Cd6S5Se (P3m1)

This crystal was derived from Zn6S5Se (P3m1; itself made from ZnS by substitution) by replacing Zn by Cd.

Method
PBEsol: plane-wave DFT (VASP), gave the structure
HSE06@PBE: hybrid DFT (GPAW), at the PBEsol geometry
SevenNet-0: machine-learned potential, relaxed for itself

Computing times, on virtual CPUs of a shared server
Method | k-points | One run
PBEsol (VASP) | 7×7×1 | not given
r2SCAN (GPAW) | 7×7×1 | 1.9 min on 8 CPUs
HSE06@PBE (GPAW) | 4×4×1 | 86 s on 4 CPUs
SevenNet-0 | n/a | under 1 s on 1 CPU
One run is the wall time to compute the 12-atom cell from scratch, at fixed geometry with those k-points, plus any analysis of its bands, orbitals and charges, which differs between methods.

The formation energy's elemental references include the S8 molecule.

Structure
data_Cd6S5Se
_symmetry_space_group_name_H-M 'P3m1'
_symmetry_Int_Tables_number 156
_cell_length_a 4.156
_cell_length_b 4.156
_cell_length_c 20.348
_cell_angle_alpha 90
_cell_angle_beta 90
_cell_angle_gamma 120
loop_
_atom_site_label
_atom_site_fract_x
_atom_site_fract_y
_atom_site_fract_z
S1 0.6667 0.3333 0.0437
S2 0.3333 0.6667 0.5367
S3 0.3333 0.6667 0.208
S4 0 0 0.3722
S5 0 0 0.8792
Cd1 0.6667 0.3333 0.168
Cd2 0.3333 0.6667 0.6606
Cd3 0.3333 0.6667 0.3324
Cd4 0.6667 0.3333 0.8393
Cd5 0 0 0.4965
Cd6 0 0 0.0035
Se1 0.6667 0.3333 0.7099

Properties
Property | PBEsol | HSE06@PBE | SevenNet-0
Band gap (eV) | 0.68 | 1.63 | n/a
Formation energy (eV/atom) | −0.606 | n/a | −0.635
Volume per atom (Å³) | 25.36 | n/a | 26.85
Bulk modulus (GPa) | 60 | n/a | 49
Harmonic-mean electron mass (m_e) | 0.100 | n/a | n/a

In PBEsol the gap is direct; the valence edge is mainly Se p; the conduction edge is mainly Cd s and S s.

Stability
At 0 K, PBEsol finds no imaginary vibration at the zone centre.